Relaxed structures: Ir5RhCo10

In Ir5RhCo10, every Ir atom was replaced by Ru or Pd. Each began in the structure of Ir5RhCo10, and the atoms and the lattice relaxed within its symmetry.

Ir5RhCo10 (C222), spin-polarized, relaxed in PBEsol (VASP):
{"group": "C222", "cell": {"a": 5.082, "b": 14.506, "c": 5.082}, "sites": [["Co", "2a", 0, 0, 0], ["Co", "2c", 0, 0.5, 0.5], ["Co", "4g", 0, 0.2496, 0], ["Co", "4h", 0, 0.2503, 0.5], ["Co", "8l", 0.2498, 0.371, 0.2495], ["Ir", "2d", 0, 0, 0.5], ["Ir", "8l", 0.2497, 0.3712, 0.7497], ["Rh", "2b", 0, 0.5, 0]]}
